Orthorhombic LuY2N3 from first principles

This crystal was derived from ScIn2N3 (Imm2; itself made from InN by substitution) by replacing In by Al, then replacing Sc by Lu, then replacing Al by Y.

Structure relaxed by HSE06 in our DFT code. Also run on that structure: MVS (VASP). Relaxed separately: r2SCAN (our DFT code) and the machine-learned potential SevenNet-0+D3(BJ).

Computing times, on virtual CPUs of a shared AMD EPYC server
Method | k-points | One run
HSE06 (our DFT code) | 8×8×8 | 62 s on 6 CPUs
r2SCAN (our DFT code) | 8×8×8 | 71 s on 1 CPU
MVS (VASP) | 8×8×8 | not given
revTPSS (VASP) | 8×8×8 | not given
DD-PBE0 (our DFT code) | 4×4×4 | 46 s on 1 CPU
HSE06+BSE (VASP) | 8×8×8 | not given
SevenNet-0+D3(BJ) | n/a | under 1 s on 1 CPU
One run is the wall time to compute the 6-atom cell from scratch, at fixed geometry with those k-points, plus any analysis of its bands, orbitals and charges, which differs between methods. One run of DD-PBE0 (our DFT code) leaves out the run for its permittivity. The time of a method with +BSE in its name includes its semilocal bands and screening, but not the run whose gap it borrows.

MVS is the meta-GGA “made very simple”, a forerunner of SCAN.

The crystal is orthorhombic (Imm2). Its primitive cell in POSCAR format:
LuY2N3
1.0
-3.6847 0 0
0 0 -5.2096
1.8423 -5.5288 -2.6048
N Lu Y
3 1 2
Direct
0.8358 0.4101 0.6717
0.5 0.758 0
0.1642 0.0818 0.3283
0 0.0007 0
0.3341 0.6656 0.6683
0.6659 0.3339 0.3317

Y has 4 N at 2.27 to 2.28 Å; Lu has 4 N at 2.22 to 2.23 Å.

At 0 K, HSE06 finds no imaginary vibration at the zone centre.

Band gap (eV): HSE06 gives 3.02, r2SCAN gives 2.43, MVS gives 2.62
Formation energy (eV/atom): HSE06 gives −1.566, r2SCAN gives −1.716, SevenNet-0+D3(BJ) gives −1.676
Volume per atom (Å³): HSE06 gives 17.69, r2SCAN gives 17.70, SevenNet-0+D3(BJ) gives 17.75
Bulk modulus (GPa): SevenNet-0+D3(BJ) gives 125
Harmonic-mean electron mass (m_e): r2SCAN gives 0.333
Harmonic-mean hole mass (m_e): r2SCAN gives 1.49, MVS gives 1.46
Shear modulus (GPa): SevenNet-0+D3(BJ) gives 41
Debye temperature from elasticity (K): SevenNet-0+D3(BJ) gives 330
Highest TO phonon at Γ (cm⁻¹): HSE06 gives 560, r2SCAN gives 558, SevenNet-0+D3(BJ) gives 574

In HSE06 the gap is indirect.